Relaxed structures: WS2

The amount of Cr in WS2 was varied, by putting it in place of one W atom in cells of 24 and 12 atoms. In each cell the atoms and the lattice relaxed.

Cr substituting for W in WS2 (P63/mmc), 12.5% Cr, relaxed in rev-vdW-DF2 (VASP) (doubtful):
{"group": "P-6m2", "cell": {"a": 6.313, "c": 12.353}, "sites": [["Cr", "1a", 0, 0, 0], ["S", "2g", 0, 0, 0.372], ["S", "2i", "2/3", "1/3", 0.128], ["S", "6n", 0.0001, 0.5001, 0.3719], ["S", "6n", 0.1614, 0.3228, 0.1241], ["W", "1f", "2/3", "1/3", 0.5], ["W", "3j", 0.0001, 0.5001, 0], ["W", "3k", 0.1667, 0.3333, 0.5]]}
